Tetragonal Ca2MgAg4Zn3 from first principles

This crystal was built from Ca2MgAu4Ga3 (P-4m2) by replacing Au by Ag, then replacing Ga by Zn.

How was it computed?
Structure relaxed by r2SCAN in a DFT program. Relaxed separately: the hybrid HSE06, PBEsol and the machine-learned potential PET-MAD-S 1.6.

Computing times, on virtual CPUs of a shared AMD EPYC server
Method | k-points | One run
r2SCAN | 7×7×3 | 68 s on 1 CPU
PBEsol | 7×7×3 | 36 s on 1 CPU
HSE06 | 7×7×3 | 78 s on 6 CPUs
PET-MAD-S 1.6 | n/a | under 1 s on 1 CPU
One run is the wall time to compute the 10-atom cell from scratch, at fixed geometry with those k-points, plus any analysis of its bands, orbitals and charges, which differs between methods.

r2SCAN: This metal's shear constants change too much with the k-mesh or smearing to give. HSE06 tends to make a metal's bands too wide and its moments too large, so a GGA is often nearer to measurement. The density of states is a broadened average over interpolated bands, and can be 20% or more from the value at the Fermi level itself.

Where are the atoms?
The crystal is tetragonal (P-4m2). Its primitive cell in extended XYZ format, in Å:
10
Lattice="4.182 0 0 0 4.182 0 0 0 11.8508" pbc="T T T"
Mg 0 0 0
Ca 0 2.091 3.063
Ca 2.091 0 8.787
Zn 2.091 2.091 0
Zn 0 2.091 7.531
Zn 2.091 0 4.32
Ag 2.091 2.091 5.925
Ag 0 0 5.925
Ag 0 2.091 10.088
Ag 2.091 0 1.763

What does the calculation predict?
Property | r2SCAN | HSE06 | PBEsol | PET-MAD-S 1.6
Formation energy (eV/atom) | −0.204 | −0.187 | −0.206 | −0.214
Volume per atom (Å³) | 20.73 | 21.54 | 20.17 | 20.75
Bulk modulus (GPa) | 60 | 52 | 63 | 54
Density of states at E_F (states/eV per atom) | 0.41 | 0.35 | 0.43 | n/a
Highest phonon at Γ (cm⁻¹) | n/a | 214 | 231 | 232

It has no band gap in r2SCAN. It has none in HSE06 either. r2SCAN+D4 in a DFT program has no result, as its dispersion term jumps near this geometry.

What is known of its stability?
At 0 K, PET-MAD-S 1.6 finds no imaginary vibration in a supercell of 40 atoms.